Monoclinic ZrVSi4 from first principles

ZrVSi4 was built from ZrTiSi4 (P2/c; itself made from TiSi2 by substitution) by replacing Ti by V.

Structure relaxed by PBEsol in the program VASP. Relaxed separately: the machine-learned potential SevenNet-0.

Computing times, on virtual CPUs of a shared Intel Xeon server
Method | k-points | One run
PBEsol (VASP) | 7×3×7 | 3.7 min on 1 CPU
SevenNet-0 | n/a | under 1 s on 1 CPU
One run is the wall time to compute the 12-atom cell from scratch, at fixed geometry with those k-points, plus any analysis of its bands, orbitals and charges, which differs between methods.

The density of states is a broadened average over interpolated bands, and can be 20% or more from the value at the Fermi level itself.

Property | PBEsol | SevenNet-0
Formation energy (eV/atom) | −0.556 | −0.479
Volume per atom (Å³) | 14.39 | 14.75
Bulk modulus (GPa) | n/a | 152
Density of states within 0.4 eV of E_F (states/eV per atom) | 0.37 | n/a

It has no band gap in PBEsol, and the states at the Fermi level are mainly V d.

At 0 K, SevenNet-0 finds no imaginary vibration in a supercell of 48 atoms.

data_ZrVSi4
_symmetry_space_group_name_H-M 'P2/c'
_symmetry_Int_Tables_number 13
_cell_length_a 4.81
_cell_length_b 8.589
_cell_length_c 4.804
_cell_angle_alpha 90
_cell_angle_beta 119.55
_cell_angle_gamma 90
loop_
_atom_site_label
_atom_site_fract_x
_atom_site_fract_y
_atom_site_fract_z
Si1 0.3299 0.1164 0.4025
Si2 0.1556 0.3655 0.0874
V1 0 0.1222 0.75
Zr1 0.5 0.6278 0.25